Relaxed structures: Tl2ZrCl4Br2

In Tl2ZrCl4Br2, a fraction x of the Br atoms was replaced by I. Every composition used one cell of 9 atoms with 2 of these sites, and the atoms and the lattice relaxed.

Tl2ZrCl4I2 (C2/m), relaxed in PBEsol (doubtful: two programs disagree under PBEsol):
{"group": "C2/m", "cell": {"a": 13.292, "b": 7.037, "c": 7.213, "beta": 122.68}, "sites": [["Cl", "8j", 0.0336, 0.244, 0.7981], ["I", "4i", 0.2476, 0.5, 0.6719], ["Tl", "4i", 0.2492, 0.5, 0.1871], ["Zr", "2a", 0, 0, 0]]}
